Crystal record: FePtPdNi (Pmm2)

The starting structure is that of Ni3Fe (Pm-3m), with 1/3 of the Ni replaced by Pd and 1/3 of the Ni replaced by Pt in one ordered arrangement.

We optimised the atoms and lattice with plane-wave PBE in VASP, keeping the symmetry. For comparison we relaxed it with the machine-learned potential MACE-MPA-0.

Computing times, on virtual CPUs of a shared server
Method | k-points | One run
PBE (VASP) | 9×9×3 | 3 min on 12 CPUs
MACE-MPA-0 | n/a | under 1 s on 1 CPU
One run is the wall time to compute the 12-atom cell from scratch, at fixed geometry with those k-points, plus any analysis of its bands, orbitals and charges, which differs between methods.

The spins were started parallel, and another order may lie lower. The k-mesh alone can make changes of about 3% in the density of states, so its trend here is hardly resolved.

{"space_group": "Pmm2 (No. 25)", "abc_angstrom": [3.757, 3.81, 11.437], "angles": [90, 90, 90], "sites": [["Fe", "1a", 0, 0, 0.0061], ["Fe", "1a", 0, 0, 0.3289], ["Fe", "1a", 0, 0, 0.6648], ["Ni", "1c", 0.5, 0, 0.1612], ["Ni", "1d", 0.5, 0.5, 0.0053], ["Ni", "1b", 0, 0.5, 0.4968], ["Pd", "1b", 0, 0.5, 0.1589], ["Pd", "1c", 0.5, 0, 0.8427], ["Pd", "1b", 0, 0.5, 0.8442], ["Pt", "1c", 0.5, 0, 0.4971], ["Pt", "1d", 0.5, 0.5, 0.3285], ["Pt", "1d", 0.5, 0.5, 0.6654]]}

Formation energy (eV/atom): PBE gives −0.128, MACE-MPA-0 gives −0.132
Spin moment per atom (μB): PBE gives 1.12
Volume per atom (Å³): PBE gives 13.64, MACE-MPA-0 gives 13.77
Bulk modulus (GPa): MACE-MPA-0 gives 200

It has no band gap in PBE, and the states at the Fermi level are mainly Fe d and Ni d. Local-orbital PBE in the program CP2K has no result, as it didn't converge within the allowed steps.

At 0 K, MACE-MPA-0 finds no imaginary vibration in a supercell of 48 atoms.